Relaxed structures: V3Ga2N

In V3Ga2N, every Ga atom was replaced by Al or In. Each began in the structure of V3Ga2N, and the atoms and the lattice relaxed within its symmetry.

V3Ga2N (P4132), relaxed in PBEsol (VASP):
{"group": "P4_132", "cell": {"a": 6.528}, "sites": [["Ga", "8c", 0.0686, 0.0686, 0.0686], ["N", "4a", 0.125, 0.625, 0.875], ["V", "12d", 0.0425, 0.875, 0.7075]]}

V3Al2N (P4132), held on the lattice of V3Ga2N, relaxed in PBEsol (VASP):
{"group": "P4_132", "cell": {"a": 6.528}, "sites": [["Al", "8c", 0.0689, 0.0689, 0.0689], ["N", "4a", 0.125, 0.625, 0.875], ["V", "12d", 0.0433, 0.875, 0.7067]]}
